Magnetic moments of Ni3VCrSb4 (P63/mmc)

The starting structure is that of Cu3V2Sb4 (P63/mmc), with the V on one of its sites replaced by Cr, and Cu replaced by Ni.

Method
VASP relaxed the atoms and the lattice in PBE, with PBE PAW potentials (V_pv, Cr_pv, Ni_pv, Sb), a 520 eV cutoff, Gaussian smearing of 0.1 eV and 4×4×5 k-points along the computed cell's own vectors. The spins are collinear and spin–orbit coupling is left out, so no moment has an orbital part. An atom's moment is the part within a sphere round it, so the atoms' moments needn't add up to the cell's. In a test, such moments on V to Ni lay typically 0.2 to 0.4 μB from measured ordered moments. In a test, a search of spin orders like the one below ended with antiparallel spins for three in four known antiferromagnets, and with parallel ones for seven in eight ferromagnets.

Computing times, on virtual CPUs of a shared Intel Xeon server
Method | k-points | Work | Runs | Total CPU time
PBE (VASP) | 4×4×5 | 1 cell of 18 atoms, relaxed | 6 | 4.6 h
A total includes any relaxation, mostly from another method's geometry, and further runs for band edges, spin states, other properties or references, whose cells and meshes can differ.

The PBE formation energy is against the pure elements, each relaxed by the same method, and has no fitted corrections. In a test on known compounds, such values lay typically 0.05 eV per atom from measured enthalpies, and over 0.18 in one case of ten. It doesn't show whether the crystal is stable against other compounds.

Structure
The crystal is hexagonal (P63/mmc). Its 18-atom cell in JSON:
{"lattice_angstrom": [[8.3628, 0.0, 0.0], [-4.1814, 7.2424, 0.0], [0.0, 0.0, 5.1891]], "species": ["V", "V", "Cr", "Cr", "Ni", "Ni", "Ni", "Ni", "Ni", "Ni", "Sb", "Sb", "Sb", "Sb", "Sb", "Sb", "Sb", "Sb"], "fractional": [[0.3333, 0.6667, 0.25], [0.6667, 0.3333, 0.75], [0.0, 0.0, 0.5], [0.0, 0.0, 0.0], [0.5, 0.5, 0.5], [0.5, 0.0, 0.5], [0.0, 0.5, 0.5], [0.5, 0.5, 0.0], [0.5, 0.0, 0.0], [0.0, 0.5, 0.0], [0.1575, 0.8425, 0.25], [0.1575, 0.3149, 0.25], [0.6851, 0.8425, 0.25], [0.8425, 0.1575, 0.75], [0.8425, 0.6851, 0.75], [0.3149, 0.1575, 0.75], [0.3333, 0.6667, 0.75], [0.6667, 0.3333, 0.25]]}

Spin moments in μB, in the same order of atoms:
PBE: 0.00 0.00 1.45 −1.45 −0.05 −0.05 −0.05 0.05 0.05 0.05 0.00 0.00 0.00 0.00 0.00 0.00 0.00 0.00

Results
Net spin moment of the 18-atom cell: PBE gives 0.00 μB
Formation energy: PBE gives −0.116 eV/atom
Volume: PBE gives 17.46 Å³ per atom

In PBE the state given has antiparallel spins that cancel, and no gap or one of under 0.1 eV. Its spins started with sizes of 2.5 μB on V, 3 μB on Cr and 1.5 μB on Ni. The crystal was first relaxed from a start with parallel spins, and two other patterns of signs were then tried at that geometry. The lower lay 15 meV per atom of Cr, Ni or V below the first state, so it was relaxed in its turn and is the one given. The first had no atom with a moment of 0.1 μB or more, with a net moment of 0.04 μB for this cell. An order that wasn't tried may lie lower. The relaxation kept the symmetry of the atoms and their starting spins. Any distortions of under 0.02 Å were then averaged out.